KRb2ScCl6 (R-3)

KRb2ScCl6 was built from K3ScCl6 (R-3) by replacing 66.7% of the K by Rb in an ordered pattern.

How was it computed?
The geometry is from HSE06 (our DFT code, 420 eV cutoff) under symmetry constraints. Single-point runs followed with the hybrid revM11 (VASP). Values from r2SCAN (our DFT code) and the machine-learned potential PET-OMat-S follow a separate relaxation.

Computing times, on virtual CPUs of a shared AMD EPYC server
Method | k-points | One run
HSE06 (our DFT code) | 4×4×4 | 54 s on 2 CPUs
r2SCAN (our DFT code) | 4×4×4 | 30 s on 1 CPU
revM11 (VASP) | 2×2×2 | not given
HSE06+BSE (VASP) | 4×4×4 | not given
PET-OMat-S | n/a | under 1 s on 1 CPU
One run is the wall time to compute the 10-atom cell from scratch, at fixed geometry with those k-points, plus any analysis of its bands, orbitals and charges, which differs between methods. The time of a method with +BSE in its name includes its semilocal bands and screening, but not the run whose gap it borrows.

revM11 is a long-range-corrected hybrid meta-GGA of the Minnesota family, which was fitted to molecules and leaves out a solid's screening. revM11 typically makes a semiconductor's gap 4.3 eV too wide.

What does the calculation predict?
Band gap (eV): HSE06 gives 5.81, r2SCAN gives 4.64, revM11 gives 10.98
Formation energy (eV/atom): HSE06 gives −2.241, r2SCAN gives −2.382, PET-OMat-S gives −2.241
Volume per atom (Å³): HSE06 gives 32.10, r2SCAN gives 31.24, PET-OMat-S gives 32.65
Bulk modulus (GPa): PET-OMat-S gives 15

In HSE06 the gap is direct. Excitons were added by the Bethe-Salpeter equation (HSE06+BSE, in VASP), on PBEsol bands moved rigidly to the gap of HSE06. In tests, such excitons' binding energies lay up to 35% above those of published calculations. The ions are held still. In a polar crystal their screening weakens the real binding, at times severalfold if it is well under 1 eV. The equation's k-mesh and limited bands can put its refractive index 5% off, or 10% near the absorption edge. HSE06's gap is often 1 to 3 eV too narrow in a wide-gap crystal, and about 1 eV in a thin film, which puts the excitons too low by as much, and an index up to 15% too high. In HSE06+BSE, the lowest direct exciton's binding energy is 2.24 eV, the lowest bright exciton's energy is 3.94 eV and the mean refractive index at 589 nm is 1.76. The binding energy counts from the smallest direct gap, and that exciton is dark or weak.

What is known of its stability?
At 0 K, HSE06 finds no imaginary vibration at the zone centre, though PBEsol in our DFT code finds almost no stiffness against one strain. Its HSE06 energy of mixing from K3ScCl6 and Rb3ScCl6 in the R-3 structure is −8 meV/atom.

Where are the atoms?
The crystal is trigonal (R-3). Its primitive cell in extended XYZ format, in Å:
10
Lattice="6.0582 2.258 3.9109 6.0582 -4.5159 0 6.0582 2.258 -3.9109" pbc="T T T"
Cl 10.527 -1.502 1.381
Cl 7.647 1.502 -1.381
Cl 10.527 -0.445 -1.991
Cl 7.647 0.445 1.991
Cl 10.527 1.947 0.61
Cl 7.647 -1.947 -0.61
K 0 0 0
Rb 4.775 0 0
Rb 13.399 0 0
Sc 9.087 0 0

K has 6 Cl at 3.08 Å; Rb has 6 Cl at 3.33 to 3.52 Å; Sc has 6 Cl at 2.50 Å.